Computed properties of MgPb3Sn2S6 (P3m1)

MgPb3Sn2S6 was built from MgPb3Sn2Se6 (P3m1; itself made from PbSe by substitution) by replacing Se by S.

Method
We optimised the atoms and lattice with plane-wave r2SCAN in our DFT code, keeping the symmetry. For comparison we relaxed it with the hybrid HSE06 (our DFT code) and PBEsol (our DFT code).

Computing times, on virtual CPUs of a shared Intel Xeon server
Method | k-points | One run
r2SCAN (our DFT code) | 7×7×1 | 2 min on 1 CPU
PBEsol (our DFT code) | 7×7×1 | 98 s on 1 CPU
r2SCAN+SOC (our DFT code) | 7×7×1 | 3 min on 2 CPUs
TASK (GPAW) | 7×7×1 | not given
r2SCANh (VASP) | 4×4×1 | not given
HSE06 (our DFT code) | 4×4×1 | 3.5 min on 1 CPU
One run is the wall time to compute the 12-atom cell from scratch, at fixed geometry with those k-points, plus any analysis of its bands, orbitals and charges, which differs between methods. Semilocal runs correct the energies, forces and stresses of HSE06 (our DFT code) for a coarse k-mesh, and a single run's time leaves them out.

Spin-orbit coupling is left out of the properties listed below, though the crystal holds Pb. The formation energy's elemental references include the S8 molecule. The HSE06 k-mesh is coarse, which can put its gap about 0.05 eV off.

Structure
The crystal is trigonal (P3m1). Its primitive cell in POSCAR format:
MgPb3Sn2S6
1.0
2.0423 3.5374 0
2.0423 -3.5374 0
0 0 -20.2944
Mg S Sn Pb
1 6 2 3
Direct
0 0 0.0014
0.6667 0.3333 0.0689
0 0 0.2479
0.3333 0.6667 0.4138
0.6667 0.3333 0.5794
0 0 0.756
0.3333 0.6667 0.9344
0.6667 0.3333 0.3304
0 0 0.4968
0.3333 0.6667 0.1593
0.3333 0.6667 0.668
0.6667 0.3333 0.8437

Stability
At 0 K, r2SCAN finds no imaginary vibration at the zone centre.

Properties
Band gap (eV): r2SCAN gives 0.16, HSE06 gives 0.32, PBEsol gives 0.00
Formation energy (eV/atom): r2SCAN gives −0.728, HSE06 gives −0.629, PBEsol gives −0.656
Volume per atom (Å³): r2SCAN gives 24.44, HSE06 gives 24.38, PBEsol gives 23.67
Bulk modulus (GPa): PBEsol gives 63
Harmonic-mean electron mass (m_e): HSE06 gives 0.256
Harmonic-mean hole mass (m_e): HSE06 gives 0.17

TASK in the program GPAW disagrees on the band gap, giving 0.64 eV.